Monoclinic LuInO2F2 from first principles

LuInO2F2 was modelled from ScOF (P21/c) by replacing Sc by In, then replacing 50% of the In by Lu in an ordered pattern.

We optimised the atoms and lattice with plane-wave r2SCAN in our DFT code, keeping the symmetry. We then ran the hybrid HSE06 (our DFT code) on the result. For comparison we relaxed it with PBEsol (our DFT code).

Computing times, on virtual CPUs of a shared AMD EPYC server
Method | k-points | One run
r2SCAN (our DFT code) | 5×5×5 | 1.7 min on 1 CPU
PBEsol (our DFT code) | 5×5×5 | 60 s on 1 CPU
r2SCAN+D4 (our DFT code) | 5×5×5 | 50 s on 1 CPU
TASK (GPAW) | 5×5×5 | not given
HSE06 (our DFT code) | 3×3×3 | 1.7 min on 1 CPU
r2SCAN50+SOC (our DFT code) | 3×3×3 | 8.9 min on 4 CPUs
One run is the wall time to compute the 12-atom cell from scratch, at fixed geometry with those k-points, plus any analysis of its bands, orbitals and charges, which differs between methods.

Property | r2SCAN | HSE06 | PBEsol
Band gap (eV) | 2.72 | 3.67 | 2.08
Formation energy (eV/atom) | −3.189 | n/a | −2.913
Volume per atom (Å³) | 12.99 | n/a | 12.96
Mean static permittivity | 11.0 | n/a | 11.5
Bulk modulus (GPa) | n/a | n/a | 135
Harmonic-mean electron mass (m_e) | 0.381 | n/a | 0.354

In r2SCAN the gap is direct; the valence edge is mainly O p. r2SCAN50 typically makes a semiconductor's gap 2.2 eV too wide. The hybrid r2SCAN50+SOC in our DFT code disagrees on the band gap, giving 6.92 eV.

At 0 K, r2SCAN finds no imaginary vibration at the zone centre. Its r2SCAN energy of mixing from InOF and LuOF in the P21/c structure is +21 meV/atom.

The crystal is monoclinic (Pc). Its primitive cell in extended XYZ format, in Å:
12
Lattice="5.3347 0 0.0526 0 5.3796 0 -0.8711 0 5.424" pbc="T T T"
O 0.193 1.339 0.083
O 4.226 4.071 5.42
O 4.662 3.999 2.708
O -0.242 1.351 2.795
F 2.229 3.572 0.864
F 2.247 1.71 4.561
F 2.682 0.979 1.849
F 1.794 4.497 3.576
Lu 0.362 2.831 4.271
Lu 0.798 5.238 1.559
In 4.133 2.55 1.229
In 3.698 0.14 3.941